Relaxed structures: CoSi

In CoSi, every Si atom was replaced by Al or Ge. Each began in the structure of CoSi, and the atoms and the lattice relaxed within its symmetry.

CoGe (P213), held on the lattice of CoSi, relaxed in PBE (GPAW):
{"group": "P2_13", "cell": {"a": 4.441}, "sites": [["Co", "4a", 0.1442, 0.1442, 0.1442], ["Ge", "4a", 0.158, 0.342, 0.658]]}
